Relaxed structures: PtV2P2Br2

A uniaxial stress strained PtV2P2Br2 along [100]. Positive strain is tensile. Indices refer to the conventional cell of the ordered crystal (C2/m). The atoms and the rest of the lattice relaxed, so that the only stress is the imposed one.

PtV2P2Br2 (C2/m), -2% uniaxial strain along [100], relaxed in PBE (VASP):
{"group": "C2/m", "cell": {"a": 12.441, "b": 3.505, "c": 6.266, "beta": 103.81}, "sites": [["Br", "4i", 0.1423, 0, 0.5377], ["P", "4i", 0.1267, 0.5, 0.9952], ["Pt", "2a", 0, 0, 0], ["V", "4i", 0.2357, 0, 0.1915]]}

PtV2P2Br2 (C2/m), -1% uniaxial strain along [100], relaxed in PBE (VASP):
{"group": "C2/m", "cell": {"a": 12.568, "b": 3.489, "c": 6.252, "beta": 104.17}, "sites": [["Br", "4i", 0.1426, 0, 0.5359], ["P", "4i", 0.1264, 0.5, 0.9932], ["Pt", "2a", 0, 0, 0], ["V", "4i", 0.236, 0, 0.1903]]}

PtV2P2Br2 (C2/m), +1% uniaxial strain along [100], relaxed in PBE (VASP):
{"group": "C2/m", "cell": {"a": 12.822, "b": 3.459, "c": 6.229, "beta": 104.74}, "sites": [["Br", "4i", 0.1435, 0, 0.5329], ["P", "4i", 0.1259, 0.5, 0.9898], ["Pt", "2a", 0, 0, 0], ["V", "4i", 0.2367, 0, 0.1883]]}

PtV2P2Br2 (C2/m), +2% uniaxial strain along [100], relaxed in PBE (VASP):
{"group": "C2/m", "cell": {"a": 12.949, "b": 3.444, "c": 6.22, "beta": 104.99}, "sites": [["Br", "4i", 0.144, 0, 0.5316], ["P", "4i", 0.1258, 0.5, 0.9883], ["Pt", "2a", 0, 0, 0], ["V", "4i", 0.2371, 0, 0.1876]]}

PtV2P2Br2 (C2/m), +2% uniaxial strain along [100], other dimensions held, relaxed in PBE (VASP):
{"group": "C2/m", "cell": {"a": 12.949, "b": 3.474, "c": 6.248, "beta": 104.75}, "sites": [["Br", "4i", 0.1447, 0, 0.5338], ["P", "4i", 0.1259, 0.5, 0.991], ["Pt", "2a", 0, 0, 0], ["V", "4i", 0.2368, 0, 0.1865]]}
